Relaxed structures: Ta3NbO10

One point defect at a time was put into Ta3NbO10: O vacancy (site 1 of 10); O vacancy (site 8 of 10); Ta vacancy (site 1 of 3). The perfect cell has 28 atoms. Its lattice was held, and the atoms relaxed.

Ta3NbO10 (P1), relaxed in HSE06 (VASP):
28
Lattice="6.4055 2.4453 0.0367 -1.327 4.8727 5.375 -1.3377 -4.8805 5.3794" pbc="T T T"
Ta 4.295 1.237 1.275
O -0.327 -0.535 1.355
O 3.278 2.779 2.03
O 0.793 2.176 2.597
O 4.278 0.259 2.828
O 1.784 -0.342 3.39
Ta 3.607 -1.231 3.971
O -0.998 0.527 4.031
Ta 3.612 3.646 3.969
Nb 0.761 1.208 4.107
O 2.624 -2.772 4.726
O 2.629 2.105 4.724
O 0.123 -2.192 5.276
O 0.128 2.685 5.274
O 3.62 -0.256 5.524
O 3.625 4.62 5.521
O 1.123 0.335 6.082
O 1.129 5.212 6.08
O -1.66 -0.539 6.732
Ta 2.962 1.233 6.652
Ta 0.134 -1.188 6.808
Ta 0.14 3.688 6.806
O 1.946 2.775 7.407
O -0.54 2.172 7.974
O 2.945 0.255 8.205
O 0.452 -0.346 8.767
O -2.331 0.523 9.408
Nb -0.572 1.204 9.484

A neutral O vacancy (site 1 of 10) in Ta3NbO10 (P1), 28-atom cell, relaxed in HSE06 (VASP):
27
Lattice="6.4055 2.4453 0.0367 -1.327 4.8727 5.375 -1.3377 -4.8805 5.3794" pbc="T T T"
Ta 4.312 1.26 1.221
O -0.3 -0.553 1.381
O 3.258 2.78 2.023
O 0.773 2.161 2.59
O 4.303 0.286 2.787
O 1.807 -0.32 3.378
Ta 3.675 -1.175 3.992
Ta 3.575 3.647 3.96
Nb 0.74 1.205 4.107
O 5.38 2.981 4.072
O 2.612 2.104 4.732
O 2.86 -2.698 4.763
O 0.122 -2.242 5.256
O 0.119 2.675 5.296
O 3.693 -0.204 5.529
O 3.606 4.608 5.518
O 1.092 5.212 6.014
O 1.137 0.307 6.075
Ta 2.958 1.253 6.663
Ta 0.142 -1.204 6.808
O -1.654 -0.532 6.777
Ta 0.166 3.685 6.839
O 1.969 2.791 7.415
O -0.549 2.144 8.011
O 2.914 0.262 8.207
O 0.379 -0.374 8.76
Nb -0.795 1.131 9.458

A neutral O vacancy (site 1 of 10) in Ta3NbO10 (P1), 28-atom cell, relaxed in PBEsol (Quantum ESPRESSO):
27
Lattice="6.4131 2.4401 0.0226 -1.3418 4.8659 5.3561 -1.3501 -4.8728 5.3603" pbc="T T T"
Ta 4.308 1.257 1.207
O -0.314 -0.519 1.368
O 3.259 2.782 2.009
O 0.77 2.163 2.563
O 4.304 0.274 2.79
O 1.81 -0.331 3.36
Ta 3.593 3.625 3.937
Ta 3.656 -1.187 3.975
Nb 0.74 1.198 4.105
O 5.386 2.933 4.052
O 2.77 -2.72 4.715
O 2.608 2.085 4.707
O 0.088 -2.237 5.212
O 0.096 2.686 5.246
O 3.687 -0.225 5.53
O 3.614 4.594 5.509
O 1.094 5.222 5.993
O 1.137 0.316 6.058
Ta 2.953 1.266 6.64
Ta 0.125 -1.208 6.773
O -1.665 -0.498 6.756
Ta 0.143 3.707 6.803
O 1.939 2.789 7.368
O -0.574 2.148 7.938
O 2.916 0.262 8.196
O 0.375 -0.374 8.74
Nb -0.778 1.124 9.397

A neutral O vacancy (site 1 of 10) in Ta3NbO10 (P1), 28-atom cell, relaxed in r2SCAN (VASP):
27
Lattice="6.4205 2.4434 0.0174 -1.348 4.8731 5.378 -1.3558 -4.8799 5.3824" pbc="T T T"
Ta 4.317 1.262 1.221
O -0.308 -0.527 1.381
O 3.26 2.785 2.012
O 0.759 2.154 2.558
O 4.309 0.288 2.801
O 1.805 -0.329 3.373
Ta 3.673 -1.186 3.997
Ta 3.581 3.641 3.963
Nb 0.733 1.197 4.095
O 5.381 2.949 4.061
O 2.812 -2.716 4.744
O 2.605 2.094 4.722
O 0.092 -2.227 5.225
O 0.092 2.692 5.263
O 3.691 -0.223 5.548
O 3.61 4.597 5.535
O 1.081 5.223 6.014
O 1.126 0.315 6.077
Ta 2.95 1.257 6.668
Ta 0.12 -1.208 6.789
O -1.676 -0.504 6.787
Ta 0.142 3.693 6.822
O 1.947 2.793 7.401
O -0.582 2.139 7.971
O 2.91 0.269 8.227
O 0.361 -0.378 8.767
Nb -0.811 1.124 9.434

A neutral O vacancy (site 8 of 10) in Ta3NbO10 (P1), 28-atom cell, relaxed in HSE06 (VASP):
27
Lattice="6.4055 2.4453 0.0367 -1.327 4.8727 5.375 -1.3377 -4.8805 5.3794" pbc="T T T"
Ta 4.319 1.252 1.27
O -0.303 -0.5 1.407
O 3.295 2.788 2.02
O 0.839 2.1 2.586
O 4.22 0.272 2.813
Ta 3.587 -1.259 3.934
Ta 3.598 3.642 3.973
O 5.402 2.946 4.076
Nb 0.695 1.276 4.177
O 2.628 -2.77 4.729
O 2.64 2.115 4.722
O 0.102 -2.213 5.274
O 0.175 2.697 5.319
O 3.551 -0.253 5.458
O 3.649 4.64 5.519
O 1.101 0.313 6.08
O 1.132 5.237 6.08
Ta 2.968 1.219 6.646
O -1.652 -0.583 6.736
Ta 0.147 -1.218 6.814
Ta 0.163 3.751 6.868
O 1.955 2.752 7.372
O -0.526 2.245 8.021
O 2.957 0.239 8.196
O 0.453 -0.36 8.765
O 4.085 2.946 9.341
Nb -0.597 1.2 9.484

A neutral O vacancy (site 8 of 10) in Ta3NbO10 (P1), 28-atom cell, relaxed in PBEsol (Quantum ESPRESSO):
27
Lattice="6.4131 2.4401 0.0226 -1.3418 4.8659 5.3561 -1.3501 -4.8728 5.3603" pbc="T T T"
O 2.467 0.38 0.702
Ta 4.328 1.261 1.248
O -0.309 -0.462 1.399
O 3.292 2.792 1.997
O 0.827 2.088 2.551
O 4.211 0.273 2.811
Ta 3.615 -1.269 3.905
Ta 3.6 3.621 3.945
O 5.393 2.891 4.051
Nb 0.677 1.256 4.158
O 2.619 -2.775 4.696
O 2.625 2.096 4.688
O 0.072 -2.205 5.241
O 0.169 2.708 5.28
O 3.551 -0.264 5.446
O 3.652 4.626 5.508
O 1.089 0.324 6.058
Ta 2.958 1.223 6.608
O -1.673 -0.549 6.712
Ta 0.123 -1.205 6.799
Ta 0.143 3.753 6.836
O 1.931 2.754 7.328
O -0.55 2.27 7.987
O 2.952 0.239 8.175
O 0.439 -0.369 8.735
O 4.069 2.897 9.285
Nb -0.614 1.197 9.46

A neutral O vacancy (site 8 of 10) in Ta3NbO10 (P1), 28-atom cell, relaxed in r2SCAN (VASP):
27
Lattice="6.4205 2.4434 0.0174 -1.348 4.8731 5.378 -1.3558 -4.8799 5.3824" pbc="T T T"
Ta 4.33 1.259 1.266
O -0.308 -0.475 1.407
O 3.295 2.794 2.005
O 0.822 2.09 2.55
O 4.227 0.279 2.826
Ta 3.601 -1.26 3.933
Ta 3.596 3.635 3.974
O 5.394 2.909 4.06
Nb 0.678 1.26 4.153
O 2.619 -2.773 4.717
O 2.629 2.105 4.709
O 0.072 -2.198 5.247
O 0.156 2.71 5.289
O 3.557 -0.263 5.476
O 3.649 4.631 5.533
O 1.087 0.321 6.079
O 1.118 5.245 6.08
Ta 2.958 1.221 6.647
O -1.678 -0.553 6.743
Ta 0.12 -1.211 6.804
Ta 0.14 3.748 6.85
O 1.934 2.759 7.365
O -0.564 2.243 7.995
O 2.952 0.246 8.211
O 0.431 -0.368 8.765
O 4.061 2.911 9.337
Nb -0.626 1.197 9.479

A neutral Ta vacancy (site 1 of 3) in Ta3NbO10 (P1), 28-atom cell, spin-polarized, relaxed in HSE06 (VASP):
27
Lattice="6.4055 2.4453 0.0367 -1.327 4.8727 5.375 -1.3377 -4.8805 5.3794" pbc="T T T"
O 2.465 0.405 0.702
Ta 4.244 1.403 0.874
O 6.009 1.828 1.37
O 3.31 2.735 2.027
O 0.782 2.277 2.544
O 1.614 -0.204 3.247
Ta 3.69 3.661 3.893
O -0.983 0.556 4.039
Nb 0.831 1.241 4.043
O 4.339 -0.601 4.313
O 2.703 2.042 4.667
O 0.165 -2.127 5.226
O 0.146 2.78 5.236
O 3.928 -0.526 5.519
O 3.578 4.573 5.517
O 1.216 0.343 6.038
Ta 2.845 1.412 6.649
O 4.721 1.918 6.691
Ta 0.093 -1.156 6.775
Ta 0.151 3.74 6.807
O 1.936 2.844 7.275
O -0.581 2.177 7.894
O 2.929 0.259 8.135
O 0.412 -0.297 8.722
Nb -0.535 1.26 9.409
O 3.923 3.207 9.537
O 1.232 2.061 9.996

A neutral Ta vacancy (site 1 of 3) in Ta3NbO10 (P1), 28-atom cell, spin-polarized, relaxed in PBEsol (Quantum ESPRESSO):
27
Lattice="6.4131 2.4401 0.0226 -1.3418 4.8659 5.3561 -1.3501 -4.8728 5.3603" pbc="T T T"
O 2.473 0.416 0.69
Ta 4.247 1.413 0.845
O 6.021 1.861 1.339
O 3.303 2.743 2
O 0.769 2.264 2.512
O 1.626 -0.219 3.247
Ta 3.675 3.653 3.871
O -0.998 0.52 4.023
Nb 0.793 1.25 4.044
O 4.274 -0.624 4.296
O 2.703 2.034 4.64
O 0.14 -2.125 5.175
O 0.145 2.771 5.21
O 3.93 -0.518 5.511
O 3.583 4.564 5.508
O 1.214 0.346 6.021
Ta 2.84 1.43 6.619
Ta 0.087 -1.151 6.744
O 4.718 1.938 6.658
Ta 0.133 3.754 6.814
O 1.932 2.868 7.257
O -0.602 2.168 7.837
O 2.932 0.264 8.107
O 0.412 -0.321 8.691
Nb -0.585 1.233 9.372
O 3.92 3.144 9.473
O 1.216 2.07 9.92

A neutral Ta vacancy (site 1 of 3) in Ta3NbO10 (P1), 28-atom cell, spin-polarized, relaxed in r2SCAN (VASP):
27
Lattice="6.4205 2.4434 0.0174 -1.348 4.8731 5.378 -1.3558 -4.8799 5.3824" pbc="T T T"
O 2.472 0.414 0.697
Ta 4.258 1.416 0.858
O 6.028 1.87 1.347
O 3.311 2.745 2.015
O 0.77 2.26 2.516
O 1.624 -0.223 3.258
Ta 3.688 3.658 3.896
O -0.998 0.527 4.048
Nb 0.813 1.238 4.042
O 4.295 -0.625 4.29
O 2.698 2.043 4.664
O 0.132 -2.121 5.199
O 0.129 2.785 5.223
O 3.924 -0.523 5.511
O 3.585 4.573 5.529
O 1.207 0.345 6.046
Ta 2.836 1.424 6.657
O 4.716 1.936 6.682
Ta 0.075 -1.157 6.765
Ta 0.128 3.753 6.81
O 1.923 2.861 7.282
O -0.62 2.172 7.864
O 2.929 0.267 8.148
O 0.396 -0.31 8.725
Nb -0.586 1.25 9.396
O 3.907 3.148 9.506
O 1.207 2.072 9.978
